Relaxed structures: Ni2HfTiO6

In Ni2HfTiO6, one Ni atom in 8 (site 2 of 2) was replaced by Cr, Cu or Sb. All runs used one cell of 40 atoms, in which the atoms and the lattice relaxed.

Cr substituting for Ni (site 2 of 2) in Ni2HfTiO6 (R3), 1 in 8, spin-polarized, relaxed in PBE (Quantum ESPRESSO):
{"group": "R3", "cell": {"a": 10.414, "c": 13.904}, "sites": [["Cr", "3a", 0, 0, 0.3461], ["Hf", "3a", 0, 0, 0.1358], ["Hf", "9b", 0.1666, 0.8322, 0.4782], ["Ni", "3a", 0, 0, 0.6522], ["Ni", "9b", 0.0011, 0.5011, 0.3517], ["Ni", "9b", 0.1664, 0.3336, 0.9843], ["O", "9b", 0.0019, 0.1498, 0.7519], ["O", "9b", 0.0032, 0.8198, 0.5823], ["O", "9b", 0.0033, 0.6483, 0.7534], ["O", "9b", 0.004, 0.3205, 0.5798], ["O", "9b", 0.012, 0.8565, 0.2499], ["O", "9b", 0.0172, 0.1888, 0.0846], ["O", "9b", 0.1714, 0.1561, 0.9148], ["O", "9b", 0.1735, 0.0153, 0.4171], ["Ti", "3a", 0, 0, 0.8545], ["Ti", "9b", 0.0009, 0.5017, 0.8559]]}

Cu substituting for Ni (site 2 of 2) in Ni2HfTiO6 (R3), 1 in 8, spin-polarized, relaxed in PBE (Quantum ESPRESSO):
{"group": "R3", "cell": {"a": 10.43, "c": 13.9}, "sites": [["Cu", "3a", 0, 0, 0.3579], ["Hf", "3a", 0, 0, 0.1447], ["Hf", "9b", 0.167, 0.8327, 0.4767], ["Ni", "3a", 0, 0, 0.652], ["Ni", "9b", 0.0002, 0.4999, 0.6521], ["Ni", "9b", 0.1665, 0.8331, 0.6844], ["O", "9b", 0.0022, 0.6499, 0.7504], ["O", "9b", 0.0038, 0.1502, 0.7515], ["O", "9b", 0.0053, 0.8222, 0.5806], ["O", "9b", 0.0055, 0.3223, 0.5817], ["O", "9b", 0.0104, 0.847, 0.2459], ["O", "9b", 0.0162, 0.1855, 0.0844], ["O", "9b", 0.1664, 0.4795, 0.0848], ["O", "9b", 0.1715, 0.1552, 0.9146], ["Ti", "3a", 0, 0, 0.8561], ["Ti", "9b", 0.0001, 0.4997, 0.8559]]}

Sb substituting for Ni (site 2 of 2) in Ni2HfTiO6 (R3), 1 in 8, spin-polarized, relaxed in PBE (Quantum ESPRESSO):
{"group": "R3", "cell": {"a": 10.522, "c": 14.156}, "sites": [["Hf", "3a", 0, 0, 0.1332], ["Hf", "9b", 0.1644, 0.8222, 0.483], ["Ni", "3a", 0, 0, 0.6535], ["Ni", "9b", 0.0042, 0.5042, 0.3544], ["Ni", "9b", 0.0096, 0.5017, 0.652], ["O", "9b", 0.001, 0.1471, 0.7533], ["O", "9b", 0.0081, 0.3228, 0.5831], ["O", "9b", 0.0118, 0.1842, 0.0833], ["O", "9b", 0.0125, 0.8519, 0.2404], ["O", "9b", 0.0228, 0.6865, 0.0827], ["O", "9b", 0.1489, 0.4684, 0.0876], ["O", "9b", 0.1537, 0.667, 0.245], ["O", "9b", 0.1681, 0.1561, 0.9146], ["Sb", "3a", 0, 0, 0.3553], ["Ti", "3a", 0, 0, 0.8531], ["Ti", "9b", 0.1605, 0.3345, 0.189]]}
